Relaxed structures: Ca3Y3As2PS3

In Ca3Y3As2PS3, every Y atom was replaced by La, Lu or Bi. Each began in the structure of Ca3Y3As2PS3, and the atoms and the lattice relaxed within its symmetry.

Ca3Y3As2PS3 (Cm), relaxed in r2SCAN+D3(BJ):
{"group": "Cm", "cell": {"a": 7.013, "b": 12.146, "c": 7.031, "beta": 109.42}, "sites": [["As", "4b", 0.2471, 0.3332, 0.7412], ["Ca", "2a", 0.0035, 0, 0.9978], ["Ca", "4b", 0.4974, 0.1646, 0.9984], ["P", "2a", 0.2454, 0, 0.7363], ["S", "2a", 0.2525, 0.5, 0.2582], ["S", "4b", 0.2529, 0.1669, 0.2582], ["Y", "2a", 0.4986, 0, 0.5078], ["Y", "4b", 0.0043, 0.1647, 0.5071]]}

Ca3La3As2PS3 (Cm), relaxed in PBEsol:
{"group": "Cm", "cell": {"a": 7.272, "b": 12.595, "c": 7.123, "beta": 109.89}, "sites": [["As", "4b", 0.2492, 0.1668, 0.2479], ["Ca", "2a", 0.4952, 0.5, 0.001], ["Ca", "4b", 0.0025, 0.3359, 0.0001], ["La", "2a", 0.0012, 0.5, 0.4933], ["La", "4b", 0.4965, 0.335, 0.4946], ["P", "2a", 0.2515, 0.5, 0.2537], ["S", "2a", 0.2517, 0, 0.7522], ["S", "4b", 0.2503, 0.3332, 0.7522]]}

Ca3La3As2PS3 (Cm), relaxed in r2SCAN:
{"group": "Cm", "cell": {"a": 7.36, "b": 12.747, "c": 7.235, "beta": 109.82}, "sites": [["As", "4b", 0.2507, 0.3332, 0.7517], ["Ca", "2a", 0.0039, 0, 0.9977], ["Ca", "4b", 0.4972, 0.1644, 0.9986], ["La", "2a", 0.4995, 0, 0.5088], ["La", "4b", 0.0041, 0.165, 0.5074], ["P", "2a", 0.2485, 0, 0.7462], ["S", "2a", 0.2481, 0.5, 0.2472], ["S", "4b", 0.2495, 0.1666, 0.2472]]}

Ca3La3As2PS3 (Cm), relaxed in r2SCAN+D3(BJ):
{"group": "Cm", "cell": {"a": 7.32, "b": 12.678, "c": 7.188, "beta": 109.85}, "sites": [["As", "4b", 0.249, 0.1668, 0.2474], ["Ca", "2a", 0.4959, 0.5, 0.0016], ["Ca", "4b", 0.0025, 0.3356, 0.0008], ["La", "2a", 0.0006, 0.5, 0.4917], ["La", "4b", 0.496, 0.335, 0.493], ["P", "2a", 0.2512, 0.5, 0.2529], ["S", "2a", 0.2521, 0, 0.7538], ["S", "4b", 0.2509, 0.3333, 0.7538]]}

Ca3Lu3As2PS3 (Cm), relaxed in PBEsol:
{"group": "Cm", "cell": {"a": 6.859, "b": 11.879, "c": 6.925, "beta": 109.27}, "sites": [["As", "4b", 0.2546, 0.1667, 0.264], ["Ca", "2a", 0.4962, 0.5, 0.0016], ["Ca", "4b", 0.0025, 0.3355, 0.001], ["Lu", "2a", 0.0027, 0.5, 0.4934], ["Lu", "4b", 0.4956, 0.3358, 0.4939], ["P", "2a", 0.2564, 0.5, 0.269], ["S", "2a", 0.2455, 0, 0.7361], ["S", "4b", 0.2453, 0.333, 0.7361]]}

Ca3Lu3As2PS3 (Cm), relaxed in r2SCAN:
{"group": "Cm", "cell": {"a": 6.939, "b": 12.019, "c": 7.006, "beta": 109.28}, "sites": [["As", "4b", 0.255, 0.1668, 0.265], ["Ca", "2a", 0.4971, 0.5, 0.003], ["Ca", "4b", 0.0027, 0.3353, 0.0023], ["Lu", "2a", 0.002, 0.5, 0.4914], ["Lu", "4b", 0.4949, 0.3357, 0.492], ["P", "2a", 0.2567, 0.5, 0.2698], ["S", "2a", 0.2453, 0, 0.7358], ["S", "4b", 0.2452, 0.3332, 0.7358]]}

Ca3Lu3As2PS3 (Cm), relaxed in r2SCAN+D3(BJ):
{"group": "Cm", "cell": {"a": 6.899, "b": 11.949, "c": 6.962, "beta": 109.29}, "sites": [["As", "4b", 0.2547, 0.1668, 0.2643], ["Ca", "2a", 0.4968, 0.5, 0.0024], ["Ca", "4b", 0.0026, 0.3353, 0.0018], ["Lu", "2a", 0.002, 0.5, 0.492], ["Lu", "4b", 0.4952, 0.3357, 0.4925], ["P", "2a", 0.2564, 0.5, 0.2692], ["S", "2a", 0.2456, 0, 0.7365], ["S", "4b", 0.2454, 0.3331, 0.7364]]}

Ca3Bi3As2PS3 (Cm), relaxed in PBEsol:
{"group": "Cm", "cell": {"a": 7.089, "b": 12.278, "c": 7.204, "beta": 109.15}, "sites": [["As", "4b", 0.2477, 0.3333, 0.7431], ["Bi", "2a", 0, 0.5, 0.5165], ["Bi", "4b", 0.0077, 0.164, 0.5151], ["Ca", "2a", 0.0097, 0, 0.0159], ["Ca", "4b", 0.0033, 0.3355, 0.0163], ["P", "2a", 0.2459, 0, 0.7376], ["S", "2a", 0.2446, 0.5, 0.2302], ["S", "4b", 0.2429, 0.1679, 0.2303]]}

Ca3Bi3As2PS3 (Cm), relaxed in r2SCAN:
{"group": "Cm", "cell": {"a": 7.153, "b": 12.391, "c": 7.319, "beta": 109.02}, "sites": [["As", "4b", 0.2533, 0.1667, 0.2598], ["Bi", "2a", 0.4991, 0, 0.4803], ["Bi", "4b", 0.4913, 0.3361, 0.4819], ["Ca", "2a", 0.4904, 0.5, 0.9819], ["Ca", "4b", 0.4953, 0.165, 0.9809], ["P", "2a", 0.255, 0.5, 0.2651], ["S", "2a", 0.2563, 0, 0.7726], ["S", "4b", 0.258, 0.3326, 0.7725]]}

Ca3Bi3As2PS3 (Cm), relaxed in r2SCAN+D3(BJ):
{"group": "Cm", "cell": {"a": 7.11, "b": 12.316, "c": 7.258, "beta": 109.07}, "sites": [["As", "4b", 0.2472, 0.3333, 0.7418], ["Bi", "2a", 0.0008, 0.5, 0.5187], ["Bi", "4b", 0.0083, 0.164, 0.5172], ["Ca", "2a", 0.0093, 0, 0.0167], ["Ca", "4b", 0.004, 0.3352, 0.0173], ["P", "2a", 0.2455, 0, 0.7365], ["S", "2a", 0.244, 0.5, 0.2284], ["S", "4b", 0.2423, 0.1676, 0.2285]]}

Ca3La3As2PS3 (Cm), held on the lattice of Ca3Y3As2PS3, relaxed in HSE06:
{"group": "Cm", "cell": {"a": 7.047, "b": 12.205, "c": 7.073, "beta": 109.4}, "sites": [["As", "4b", 0.2519, 0.3333, 0.7557], ["Ca", "2a", 0.0052, 0, 0.0006], ["Ca", "4b", 0.4979, 0.1642, 0.0009], ["La", "2a", 0.4988, 0, 0.5065], ["La", "4b", 0.0036, 0.165, 0.5057], ["P", "2a", 0.2499, 0, 0.7502], ["S", "2a", 0.2471, 0.5, 0.2427], ["S", "4b", 0.2478, 0.1673, 0.2427]]}

Ca3La3As2PS3 (Cm), held on the lattice of Ca3Y3As2PS3, relaxed in PBEsol:
{"group": "Cm", "cell": {"a": 6.965, "b": 12.062, "c": 6.986, "beta": 109.41}, "sites": [["As", "4b", 0.2524, 0.3334, 0.7571], ["Ca", "2a", 0.0057, 0, 0.0022], ["Ca", "4b", 0.4984, 0.1642, 0.0024], ["La", "2a", 0.498, 0, 0.5041], ["La", "4b", 0.0029, 0.165, 0.5038], ["P", "2a", 0.2506, 0, 0.7519], ["S", "2a", 0.2469, 0.5, 0.2417], ["S", "4b", 0.2474, 0.1675, 0.2417]]}

Ca3La3As2PS3 (Cm), held on the lattice of Ca3Y3As2PS3, relaxed in r2SCAN:
{"group": "Cm", "cell": {"a": 7.052, "b": 12.215, "c": 7.075, "beta": 109.41}, "sites": [["As", "4b", 0.2522, 0.3333, 0.7564], ["Ca", "2a", 0.0048, 0, 0.0009], ["Ca", "4b", 0.4981, 0.1644, 0.0012], ["La", "2a", 0.4988, 0, 0.5063], ["La", "4b", 0.0035, 0.1651, 0.5057], ["P", "2a", 0.2504, 0, 0.7514], ["S", "2a", 0.2468, 0.5, 0.2416], ["S", "4b", 0.2474, 0.1673, 0.2416]]}

Ca3La3As2PS3 (Cm), held on the lattice of Ca3Y3As2PS3, relaxed in r2SCAN+D3(BJ):
{"group": "Cm", "cell": {"a": 7.013, "b": 12.147, "c": 7.031, "beta": 109.42}, "sites": [["As", "4b", 0.2476, 0.1667, 0.2428], ["Ca", "2a", 0.495, 0.5, 0.9986], ["Ca", "4b", 0.0017, 0.3356, 0.9984], ["La", "2a", 0.0014, 0.5, 0.4942], ["La", "4b", 0.4966, 0.3349, 0.4947], ["P", "2a", 0.2493, 0.5, 0.2477], ["S", "2a", 0.2534, 0, 0.7593], ["S", "4b", 0.2529, 0.3326, 0.7593]]}
